Relaxed structures: K2VSbO6

In K2VSbO6 at 9 GPa, every Sb atom was replaced by P or As. Each began in the structure of K2VSbO6, and the atoms and the lattice relaxed at 9 GPa within its symmetry.

K2VPO6 (Fm-3m), at 9 GPa, relaxed in PBE (VASP):
{"group": "Fm-3m", "cell": {"a": 7.305}, "sites": [["K", "8c", 0.25, 0.25, 0.25], ["O", "24e", 0, 0, 0.2623], ["P", "4b", 0, 0, 0.5], ["V", "4a", 0, 0, 0]]}

K2VAsO6 (Fm-3m), at 9 GPa, relaxed in PBE (VASP):
{"group": "Fm-3m", "cell": {"a": 7.503}, "sites": [["As", "4a", 0, 0, 0], ["K", "8c", 0.25, 0.25, 0.25], ["O", "24e", 0, 0, 0.2477], ["V", "4b", 0, 0, 0.5]]}
